Relaxed structures from a DFT study of interstitial P in Pb2ZrTiO6 (R3m)

They can include metastable forms and reference structures, such as a clean host or a free molecule. Learned potentials proposed many of the starting structures, and made any amorphous part.

A periodic cell (O36PPb12Ti6Zr6, charge -1), relaxed in r2SCAN:
61
Lattice="5.7339 -6.621 -4.7477 -2.867 8.2762 -4.7477 5.7339 6.621 4.7477" pbc="T T T"
O 4.22 2.555 -7.434
Ti 2.931 1.654 -6.21
P 4.607 5.336 -5.601
O 7.501 6.051 -5.435
O 5.676 -1.645 -5.315
O 1.475 5.732 -5.349
O 4.245 0.803 -5.192
O 2.558 3.118 -5.119
Pb 5.912 3.061 -4.876
Pb 3.061 -1.65 -4.84
O 4.167 6.376 -4.376
Zr 5.877 -0.073 -3.867
Zr 8.619 4.982 -3.945
Zr 2.794 4.882 -3.838
O 4.202 8.923 -2.95
O 4.305 -0.979 -2.854
O 7.405 -0.815 -2.876
O 7.001 4.096 -2.947
O 1.128 4.164 -2.876
O 8.612 6.72 -2.879
O 7.188 8.992 -2.866
O 1.529 9.082 -2.873
O 5.631 1.65 -2.786
O 4.197 3.941 -2.737
Pb 5.498 -3.337 -2.617
Pb 3.163 1.636 -2.55
Pb 8.766 1.843 -2.552
O 2.468 6.604 -2.62
Pb 0.084 6.527 -2.487
Pb 5.895 6.651 -2.518
Ti 8.929 -1.403 -1.74
Ti 2.893 8.165 -1.552
Ti 2.844 -1.683 -1.494
Ti 0.039 3.275 -1.509
Ti 5.772 3.305 -1.533
O 8.869 0.12 -0.67
O 7.176 2.464 -0.602
O 5.696 4.922 -0.585
O 7.214 7.3 -0.605
O 4.332 7.455 -0.611
O 2.806 9.945 -0.612
O 2.941 -0.048 -0.512
O 4.342 2.429 -0.546
O 1.427 2.52 -0.533
O 10.018 2.554 -0.542
O 1.452 7.491 -0.449
O 4.487 12.332 -0.411
Pb 3.099 4.887 -0.244
Pb 5.634 0.026 -0.141
Pb 5.738 9.955 -0.133
Zr 8.564 1.642 0.835
Zr 5.925 6.655 0.825
Zr 2.837 1.636 0.855
O 4.335 5.727 1.629
O 3.189 3.406 1.738
O 8.552 3.351 1.909
O 5.674 8.355 1.9
O 4.235 10.633 1.935
O 7.295 5.729 1.955
Pb 5.647 3.145 2.171
Pb 5.709 6.607 4.725

A periodic cell (O36PPb12Ti6Zr6, charge -3), relaxed in r2SCAN:
61
Lattice="5.7339 -6.621 -4.7477 -2.867 8.2762 -4.7477 5.7339 6.621 4.7477" pbc="T T T"
O 4.179 2.482 -7.38
O 1.489 2.703 -7.329
Ti 2.845 1.684 -6.167
O 7.169 5.621 -5.504
O 4.169 5.602 -5.338
O 5.691 -1.608 -5.243
O 1.34 5.869 -5.175
O 4.126 0.798 -5.135
O 2.688 3.225 -4.988
Pb 5.924 3.377 -4.906
Pb 0.19 3.199 -4.838
Zr 2.915 4.99 -3.863
Zr 8.617 4.992 -3.876
Zr 5.703 0.045 -3.843
O 7.353 -0.827 -2.995
O 0.166 1.918 -2.892
O 6.943 4.252 -2.939
O 2.768 6.85 -2.854
O 1.237 4.357 -2.772
O 8.339 6.757 -2.784
O 1.503 9.277 -2.759
O 4.295 -0.777 -2.657
O 5.798 1.792 -2.734
Pb 2.623 1.491 -2.561
O 4.272 4.226 -2.613
Pb 5.884 -3.23 -2.484
Pb 0.11 6.49 -2.461
O 4.248 9.258 -2.459
Pb 5.863 6.541 -2.446
Pb 8.484 1.661 -2.305
Ti 8.88 -1.711 -1.963
Ti -0.098 3.334 -1.503
Ti 5.675 3.321 -1.457
Ti 2.839 -1.633 -1.415
Ti 2.875 8.289 -1.425
O 1.406 2.557 -0.552
O 6.004 5.049 -0.588
O 1.263 7.538 -0.601
O 2.734 0.055 -0.5
O 7.024 7.552 -0.468
O 4.259 12.489 -0.458
O 10.068 2.511 -0.419
O 4.298 2.576 -0.434
O 7.135 2.688 -0.379
Pb 2.718 4.745 -0.419
O 4.097 7.381 -0.362
O 2.701 9.875 -0.339
P 8.307 -0.231 -0.19
Pb 5.612 -0.053 -0.121
Pb 11.214 0.09 -0.075
Pb 8.408 5.055 -0.086
Zr 2.782 1.575 0.886
Zr 5.528 6.536 0.937
Zr 8.594 1.826 1.108
O 4.338 4.811 1.24
O 2.488 3.31 1.866
O 7.257 5.948 1.911
O 8.504 3.649 1.951
O 4.259 10.78 2.052
Pb 5.766 3.123 2.19
O 4.375 6.605 2.639

A periodic cell (O36PPb12Ti6Zr6, charge +4, atomic moments summing to 0.7 μB), relaxed in r2SCAN:
61
Lattice="5.7339 -6.621 -4.7477 -2.867 8.2762 -4.7477 5.7339 6.621 4.7477" pbc="T T T"
O 4.186 2.417 -7.589
Ti 2.851 1.667 -6.288
O 7.15 5.462 -5.456
O 5.604 -1.657 -5.333
O 1.416 5.688 -5.326
O 4.314 5.737 -5.297
O 4.232 0.785 -5.24
O 2.801 3.242 -5.192
Pb 3.011 -1.499 -4.873
Pb 0.166 3.434 -4.874
Pb 5.251 3.022 -4.603
Zr 5.814 -0.06 -3.892
Zr 8.659 4.99 -3.89
Zr 2.881 5.092 -3.885
O 7.268 -1.103 -2.879
O 1.287 4.217 -2.863
O 8.437 6.703 -2.904
O 2.651 6.835 -2.88
O 4.295 -0.978 -2.823
O 0.161 1.784 -2.823
O 7.079 4.04 -2.816
O 7.223 9.048 -2.808
O 4.188 9.051 -2.829
O 5.735 1.606 -2.707
O 4.257 4.111 -2.683
Pb 2.81 1.788 -2.556
O 1.414 9.374 -2.58
Pb 5.692 -3.24 -2.475
Pb 8.568 1.891 -2.51
Pb 5.929 6.648 -2.507
Pb 0.099 6.61 -2.449
Ti 8.544 -1.581 -1.556
Ti 2.963 8.196 -1.604
Ti 2.934 -1.639 -1.49
Ti -0.031 3.336 -1.535
Ti 5.757 3.371 -1.489
P 1.236 10.622 -1.51
O 2.583 10.046 -0.712
O 10.064 2.406 -0.561
O 7.142 7.4 -0.579
O 2.997 -0.048 -0.464
O 4.354 2.429 -0.468
O 7.146 2.416 -0.512
O 1.443 2.573 -0.524
O 1.437 7.401 -0.535
O 4.228 7.427 -0.501
O 4.332 12.409 -0.54
O 8.688 -0.137 -0.449
O 5.727 4.918 -0.439
Pb 5.733 0.294 -0.317
Pb 3.058 5.079 -0.182
Zr 2.74 1.611 0.694
Zr 8.622 1.634 0.869
Zr 5.742 6.721 0.892
O 8.574 3.392 1.884
Pb 6.211 3.657 1.876
O 4.247 5.699 1.912
O 7.277 5.766 1.917
O 4.285 10.558 1.868
O 3.148 3.147 2.151
Pb 5.659 6.684 4.634

A periodic cell (O36PPb12Ti6Zr6, charge +4, atomic moments summing to 0.7 μB), relaxed in r2SCAN:
61
Lattice="5.7339 -6.621 -4.7477 -2.867 8.2762 -4.7477 5.7339 6.621 4.7477" pbc="T T T"
O 3.03 0.128 -7.571
O 4.155 2.561 -7.611
Ti 2.84 1.678 -6.282
O 4.313 0.917 -5.272
O 2.738 3.307 -5.333
O 4.302 5.746 -5.28
O 5.864 -1.704 -5.213
O 1.364 5.751 -5.241
O 7.094 5.772 -5.247
Pb 5.925 3.425 -4.929
Pb 0.144 3.467 -4.872
Pb 2.383 7.987 -4.604
Zr 5.609 -0.046 -4.054
Zr 2.947 4.905 -3.89
Zr 8.609 5.065 -3.856
Pb 9.076 2.002 -2.874
O 4.402 3.863 -2.875
O 7.155 8.903 -2.88
O 4.186 -0.892 -2.843
O 1.426 3.988 -2.823
O 7.115 4.044 -2.835
O 4.212 9.008 -2.817
O 2.869 6.573 -2.709
O 1.39 9.077 -2.684
O 7.148 -0.558 -2.58
O 6.016 1.491 -2.596
Pb -0.056 6.755 -2.556
Pb 2.825 1.727 -2.474
Pb 5.701 6.859 -2.511
Pb 5.832 -3.323 -2.447
Ti 8.695 -1.735 -1.6
Ti 5.681 3.382 -1.553
Ti 2.85 -1.643 -1.543
P 6.971 0.69 -1.51
Ti 0.064 3.325 -1.49
Ti 2.892 8.338 -1.49
O 8.317 0.114 -0.711
O 7.151 2.15 -0.707
O 1.415 2.378 -0.578
O 7.198 7.371 -0.562
O 4.274 12.368 -0.58
O 4.314 2.426 -0.549
O 10.065 2.478 -0.541
O 1.488 7.394 -0.469
O 4.279 7.381 -0.514
O 2.8 -0.067 -0.446
O 5.822 4.828 -0.448
O 2.86 9.884 -0.44
Pb 2.866 5.257 -0.318
Pb 0.168 0.123 -0.128
Pb 8.525 5.029 -0.114
Zr 8.66 1.68 0.858
Zr 2.88 1.783 0.863
Zr 5.753 6.6 0.868
O 8.436 3.394 1.842
O 2.65 3.524 1.871
O 4.186 5.74 1.92
O 7.222 5.738 1.938
O 5.705 8.358 1.883
O 4.409 10.731 1.917
Pb 5.927 3.339 2.241
